Relaxed structures: GeSi5C6

Hydrostatic pressure was applied to GeSi5C6. The atoms and the lattice relaxed at each pressure.

GeSi5C6 (P3m1), at 2 GPa, relaxed in PBE (VASP):
{"group": "P3m1", "cell": {"a": 3.111, "c": 15.273}, "sites": [["C", "1a", 0, 0, 0.3769], ["C", "1a", 0, 0, 0.8717], ["C", "1b", "1/3", "2/3", 0.0364], ["C", "1b", "1/3", "2/3", 0.707], ["C", "1c", "2/3", "1/3", 0.2136], ["C", "1c", "2/3", "1/3", 0.5423], ["Ge", "1b", "1/3", "2/3", 0.1671], ["Si", "1a", 0, 0, 0.5013], ["Si", "1a", 0, 0, 0.9961], ["Si", "1b", "1/3", "2/3", 0.831], ["Si", "1c", "2/3", "1/3", 0.3365], ["Si", "1c", "2/3", "1/3", 0.6663]]}

GeSi5C6 (P3m1), at 4 GPa, relaxed in PBE (VASP):
{"group": "P3m1", "cell": {"a": 3.102, "c": 15.226}, "sites": [["C", "1a", 0, 0, 0.3769], ["C", "1a", 0, 0, 0.8717], ["C", "1b", "1/3", "2/3", 0.0364], ["C", "1b", "1/3", "2/3", 0.707], ["C", "1c", "2/3", "1/3", 0.2136], ["C", "1c", "2/3", "1/3", 0.5423], ["Ge", "1b", "1/3", "2/3", 0.1671], ["Si", "1a", 0, 0, 0.5013], ["Si", "1a", 0, 0, 0.9961], ["Si", "1b", "1/3", "2/3", 0.8311], ["Si", "1c", "2/3", "1/3", 0.3365], ["Si", "1c", "2/3", "1/3", 0.6663]]}

GeSi5C6 (P3m1), at 6 GPa, relaxed in PBE (VASP):
{"group": "P3m1", "cell": {"a": 3.093, "c": 15.181}, "sites": [["C", "1a", 0, 0, 0.3769], ["C", "1a", 0, 0, 0.8717], ["C", "1b", "1/3", "2/3", 0.0364], ["C", "1b", "1/3", "2/3", 0.707], ["C", "1c", "2/3", "1/3", 0.2136], ["C", "1c", "2/3", "1/3", 0.5423], ["Ge", "1b", "1/3", "2/3", 0.167], ["Si", "1a", 0, 0, 0.5013], ["Si", "1a", 0, 0, 0.9961], ["Si", "1b", "1/3", "2/3", 0.8311], ["Si", "1c", "2/3", "1/3", 0.3365], ["Si", "1c", "2/3", "1/3", 0.6663]]}
